Relaxed structures: ScGe2SbSe5

In ScGe2SbSe5, a fraction x of the Se atoms was replaced by S. Every composition used one cell of 9 atoms with 5 of these sites, and the atoms and the lattice relaxed.

ScGe2SbSe5 (Cm), relaxed in HSE06 (our DFT code):
{"group": "Cm", "cell": {"a": 12.701, "b": 5.632, "c": 8.981, "beta": 134.64}, "sites": [["Ge", "2a", 0.2787, 0, 0.1969], ["Ge", "2a", 0.4783, 0, 0.002], ["Sb", "2a", 0.3961, 0.5, 0.5719], ["Sc", "2a", 0.1133, 0, 0.4176], ["Se", "2a", 0.0163, 0, 0.0334], ["Se", "2a", 0.1032, 0.5, 0.3881], ["Se", "2a", 0.2047, 0, 0.7897], ["Se", "2a", 0.3192, 0.5, 0.2154], ["Se", "2a", 0.3901, 0, 0.5851]]}

ScGe2SbSe5 (Cm), relaxed in r2SCAN (our DFT code):
{"group": "Cm", "cell": {"a": 12.665, "b": 5.628, "c": 8.899, "beta": 133.94}, "sites": [["Ge", "2a", 0.2745, 0, 0.177], ["Ge", "2a", 0.4767, 0, 0.9943], ["Sb", "2a", 0.3869, 0.5, 0.5654], ["Sc", "2a", 0.1156, 0, 0.4237], ["Se", "2a", 0.0194, 0, 0.0359], ["Se", "2a", 0.1055, 0.5, 0.3957], ["Se", "2a", 0.2092, 0, 0.8019], ["Se", "2a", 0.3212, 0.5, 0.2137], ["Se", "2a", 0.3909, 0, 0.5924]]}

ScGe2SbSe5 (Cm), relaxed in optPBE-vdW (VASP):
{"group": "Cm", "cell": {"a": 12.819, "b": 5.693, "c": 9.024, "beta": 134.49}, "sites": [["Ge", "2a", 0.2773, 0, 0.1857], ["Ge", "2a", 0.4826, 0, 0.0065], ["Sb", "2a", 0.3984, 0.5, 0.5752], ["Sc", "2a", 0.1124, 0, 0.418], ["Se", "2a", 0.0135, 0, 0.0296], ["Se", "2a", 0.1038, 0.5, 0.3961], ["Se", "2a", 0.2037, 0, 0.7916], ["Se", "2a", 0.3181, 0.5, 0.2083], ["Se", "2a", 0.3901, 0, 0.5891]]}

ScGe2SbSe5 (Cm), relaxed in r2SCAN+rVV10 (our DFT code):
{"group": "Cm", "cell": {"a": 12.546, "b": 5.596, "c": 8.825, "beta": 133.94}, "sites": [["Ge", "2a", 0.2759, 0, 0.1741], ["Ge", "2a", 0.4793, 0, 0.9964], ["Sb", "2a", 0.3881, 0.5, 0.5672], ["Sc", "2a", 0.1149, 0, 0.4228], ["Se", "2a", 0.018, 0, 0.0341], ["Se", "2a", 0.1036, 0.5, 0.3977], ["Se", "2a", 0.2086, 0, 0.8038], ["Se", "2a", 0.3182, 0.5, 0.2082], ["Se", "2a", 0.3935, 0, 0.5956]]}

ScGe2SbSe5 (Cm), relaxed in HSE12+SOC (our DFT code):
{"group": "Cm", "cell": {"a": 12.786, "b": 5.616, "c": 9.099, "beta": 134.2}, "sites": [["Ge", "2a", 0.0699, 0, 0.7875], ["Ge", "2a", 0.4644, 0, 0.9745], ["Sb", "2a", 0.3306, 0, 0.4089], ["Sc", "2a", 0.204, 0.5, 0.6002], ["Se", "2a", 0.0935, 0.5, 0.7762], ["Se", "2a", 0.2162, 0, 0.6239], ["Se", "2a", 0.3092, 0.5, 0.4258], ["Se", "2a", 0.4308, 0, 0.2347], ["Se", "2a", 0.4814, 0.5, 0.9682]]}

ScGe2SbSe4S (Cm), relaxed in PBEsol (our DFT code):
{"group": "Cm", "cell": {"a": 12.42, "b": 5.481, "c": 8.728, "beta": 134.22}, "sites": [["Ge", "2a", 0.2862, 0, 0.1969], ["Ge", "2a", 0.4881, 0, 0.0039], ["S", "2a", 0.3787, 0, 0.5782], ["Sb", "2a", 0.4029, 0.5, 0.5845], ["Sc", "2a", 0.1135, 0, 0.4183], ["Se", "2a", 0.0131, 0, 0.0248], ["Se", "2a", 0.0979, 0.5, 0.3908], ["Se", "2a", 0.205, 0, 0.7978], ["Se", "2a", 0.3145, 0.5, 0.2048]]}

ScGe2SbSe4S (Cm), relaxed in r2SCAN (our DFT code):
{"group": "Cm", "cell": {"a": 12.717, "b": 5.554, "c": 9.045, "beta": 134.34}, "sites": [["Ge", "2a", 0.0674, 0, 0.7834], ["Ge", "2a", 0.4675, 0, 0.9792], ["S", "2a", 0.3128, 0.5, 0.4392], ["Sb", "2a", 0.326, 0, 0.4082], ["Sc", "2a", 0.2036, 0.5, 0.5936], ["Se", "2a", 0.0969, 0.5, 0.7773], ["Se", "2a", 0.2154, 0, 0.6196], ["Se", "2a", 0.4263, 0, 0.2261], ["Se", "2a", 0.4842, 0.5, 0.9734]]}

ScGe2SbSe4S (Cm), relaxed in r2SCAN+rVV10 (our DFT code):
{"group": "Cm", "cell": {"a": 12.591, "b": 5.524, "c": 8.923, "beta": 134.63}, "sites": [["Ge", "2a", 0.2844, 0, 0.2092], ["Ge", "2a", 0.4879, 0, 0.0152], ["S", "2a", 0.3766, 0, 0.5671], ["Sb", "2a", 0.4117, 0.5, 0.5883], ["Sc", "2a", 0.1116, 0, 0.4115], ["Se", "2a", 0.0105, 0, 0.0238], ["Se", "2a", 0.0979, 0.5, 0.3867], ["Se", "2a", 0.2025, 0, 0.785], ["Se", "2a", 0.3168, 0.5, 0.2132]]}

ScGe2SbSe4S (Cm), relaxed in HSE12+SOC (our DFT code):
{"group": "Cm", "cell": {"a": 12.697, "b": 5.545, "c": 9.085, "beta": 134.03}, "sites": [["Ge", "2a", 0.0643, 0, 0.7797], ["Ge", "2a", 0.4662, 0, 0.9772], ["S", "2a", 0.3149, 0.5, 0.4419], ["Sb", "2a", 0.3284, 0, 0.4086], ["Sc", "2a", 0.2057, 0.5, 0.5954], ["Se", "2a", 0.0921, 0.5, 0.7716], ["Se", "2a", 0.2177, 0, 0.6246], ["Se", "2a", 0.4298, 0, 0.2333], ["Se", "2a", 0.4809, 0.5, 0.9677]]}

ScGe2SbSe2S3 (Cm), relaxed in PBEsol (our DFT code) (doubtful: two programs disagree under PBEsol):
{"group": "Cm", "cell": {"a": 12.213, "b": 5.438, "c": 8.669, "beta": 134.71}, "sites": [["Ge", "2a", 0.2879, 0, 0.201], ["Ge", "2a", 0.4799, 0, 0.9971], ["S", "2a", 0.2043, 0, 0.7875], ["S", "2a", 0.3221, 0.5, 0.2227], ["S", "2a", 0.3813, 0, 0.5751], ["Sb", "2a", 0.4122, 0.5, 0.5897], ["Sc", "2a", 0.1085, 0, 0.4179], ["Se", "2a", 0.0051, 0, 0.0178], ["Se", "2a", 0.0987, 0.5, 0.3912]]}

ScGe2SbSe2S3 (Cm), relaxed in r2SCAN (our DFT code) (doubtful: two programs disagree under PBEsol):
{"group": "Cm", "cell": {"a": 12.52, "b": 5.513, "c": 8.769, "beta": 133.33}, "sites": [["Ge", "2a", 0.0654, 0, 0.7815], ["Ge", "2a", 0.4689, 0, 0.99], ["S", "2a", 0.084, 0.5, 0.7558], ["S", "2a", 0.3165, 0.5, 0.4371], ["S", "2a", 0.4385, 0, 0.2382], ["Sb", "2a", 0.33, 0, 0.4038], ["Sc", "2a", 0.2001, 0.5, 0.5944], ["Se", "2a", 0.2173, 0, 0.6212], ["Se", "2a", 0.4794, 0.5, 0.978]]}

ScGe2SbSe2S3 (Cm), relaxed in optPBE-vdW (VASP):
{"group": "Cm", "cell": {"a": 12.56, "b": 5.57, "c": 8.868, "beta": 134.17}, "sites": [["Ge", "2a", 0.0742, 0, 0.7883], ["Ge", "2a", 0.4738, 0, 0.994], ["S", "2a", 0.0932, 0.5, 0.7666], ["S", "2a", 0.3114, 0.5, 0.4323], ["S", "2a", 0.4301, 0, 0.2299], ["Sb", "2a", 0.3268, 0, 0.4065], ["Sc", "2a", 0.1957, 0.5, 0.5887], ["Se", "2a", 0.2112, 0, 0.6117], ["Se", "2a", 0.4836, 0.5, 0.9819]]}

ScGe2SbSe2S3 (Cm), relaxed in r2SCAN+rVV10 (our DFT code):
{"group": "Cm", "cell": {"a": 12.401, "b": 5.486, "c": 8.705, "beta": 133.97}, "sites": [["Ge", "2a", 0.0722, 0, 0.7873], ["Ge", "2a", 0.4728, 0, 0.9936], ["S", "2a", 0.0906, 0.5, 0.7655], ["S", "2a", 0.314, 0.5, 0.4325], ["S", "2a", 0.4302, 0, 0.228], ["Sb", "2a", 0.3273, 0, 0.4063], ["Sc", "2a", 0.1969, 0.5, 0.5902], ["Se", "2a", 0.2129, 0, 0.6148], ["Se", "2a", 0.483, 0.5, 0.9819]]}

ScGe2SbSe2S3 (Cm), relaxed in HSE12+SOC (our DFT code):
{"group": "Cm", "cell": {"a": 12.517, "b": 5.507, "c": 8.785, "beta": 132.71}, "sites": [["Ge", "2a", 0.0614, 0, 0.7784], ["Ge", "2a", 0.4673, 0, 0.9864], ["S", "2a", 0.0777, 0.5, 0.7485], ["S", "2a", 0.3191, 0.5, 0.4406], ["S", "2a", 0.4443, 0, 0.2474], ["Sb", "2a", 0.3332, 0, 0.4026], ["Sc", "2a", 0.2026, 0.5, 0.5973], ["Se", "2a", 0.2206, 0, 0.6271], ["Se", "2a", 0.4738, 0.5, 0.9717]]}

ScGe2SbSeS4 (Cm), relaxed in r2SCAN (our DFT code):
{"group": "Cm", "cell": {"a": 12.485, "b": 5.469, "c": 8.722, "beta": 133.37}, "sites": [["Ge", "2a", 0.0634, 0, 0.7889], ["Ge", "2a", 0.47, 0, 0.9902], ["S", "2a", 0.0814, 0.5, 0.7549], ["S", "2a", 0.3178, 0.5, 0.4377], ["S", "2a", 0.4419, 0, 0.2404], ["S", "2a", 0.4725, 0.5, 0.9619], ["Sb", "2a", 0.3296, 0, 0.4002], ["Sc", "2a", 0.206, 0.5, 0.6027], ["Se", "2a", 0.2174, 0, 0.6231]]}

ScGe2SbSeS4 (Cm), relaxed in r2SCAN+rVV10 (our DFT code):
{"group": "Cm", "cell": {"a": 12.342, "b": 5.443, "c": 8.669, "beta": 134.21}, "sites": [["Ge", "2a", 0.0713, 0, 0.7942], ["Ge", "2a", 0.4743, 0, 0.9948], ["S", "2a", 0.0893, 0.5, 0.7662], ["S", "2a", 0.314, 0.5, 0.4316], ["S", "2a", 0.4319, 0, 0.2287], ["S", "2a", 0.4787, 0.5, 0.9674], ["Sb", "2a", 0.3259, 0, 0.4036], ["Sc", "2a", 0.2027, 0.5, 0.5983], ["Se", "2a", 0.212, 0, 0.6151]]}

ScGe2SbSeS4 (Cm), relaxed in HSE12+SOC (our DFT code):
{"group": "Cm", "cell": {"a": 12.487, "b": 5.457, "c": 8.736, "beta": 132.54}, "sites": [["Ge", "2a", 0.0593, 0, 0.786], ["Ge", "2a", 0.4683, 0, 0.9858], ["S", "2a", 0.0738, 0.5, 0.7461], ["S", "2a", 0.3219, 0.5, 0.443], ["S", "2a", 0.4491, 0, 0.2507], ["S", "2a", 0.4654, 0.5, 0.9546], ["Sb", "2a", 0.3327, 0, 0.3977], ["Sc", "2a", 0.2081, 0.5, 0.6053], ["Se", "2a", 0.2214, 0, 0.6308]]}

ScGe2SbS5 (Cm), relaxed in optPBE-vdW (VASP):
{"group": "Cm", "cell": {"a": 12.359, "b": 5.44, "c": 8.802, "beta": 134.35}, "sites": [["Ge", "2a", 0.0777, 0, 0.7938], ["Ge", "2a", 0.4685, 0, 0.9815], ["S", "2a", 0.0926, 0.5, 0.7706], ["S", "2a", 0.2174, 0, 0.6244], ["S", "2a", 0.3098, 0.5, 0.4303], ["S", "2a", 0.4294, 0, 0.2326], ["S", "2a", 0.4804, 0.5, 0.9668], ["Sb", "2a", 0.3224, 0, 0.4004], ["Sc", "2a", 0.2018, 0.5, 0.5995]]}

ScGe2SbS5 (Cm), relaxed in r2SCAN+rVV10 (our DFT code):
{"group": "Cm", "cell": {"a": 12.215, "b": 5.364, "c": 8.645, "beta": 134.05}, "sites": [["Ge", "2a", 0.0745, 0, 0.7924], ["Ge", "2a", 0.4677, 0, 0.982], ["S", "2a", 0.0893, 0.5, 0.7681], ["S", "2a", 0.2196, 0, 0.6282], ["S", "2a", 0.3132, 0.5, 0.4312], ["S", "2a", 0.4304, 0, 0.2309], ["S", "2a", 0.4793, 0.5, 0.9668], ["Sb", "2a", 0.3235, 0, 0.4001], ["Sc", "2a", 0.2025, 0.5, 0.6002]]}

ScGe2SbS5 (Cm), relaxed in HSE12+SOC (our DFT code):
{"group": "Cm", "cell": {"a": 12.352, "b": 5.379, "c": 8.767, "beta": 132.64}, "sites": [["Ge", "2a", 0.0638, 0, 0.7864], ["Ge", "2a", 0.4617, 0, 0.972], ["S", "2a", 0.0746, 0.5, 0.7487], ["S", "2a", 0.227, 0, 0.6412], ["S", "2a", 0.3217, 0.5, 0.4446], ["S", "2a", 0.4461, 0, 0.2512], ["S", "2a", 0.4669, 0.5, 0.9536], ["Sb", "2a", 0.3309, 0, 0.3961], ["Sc", "2a", 0.2072, 0.5, 0.6061]]}
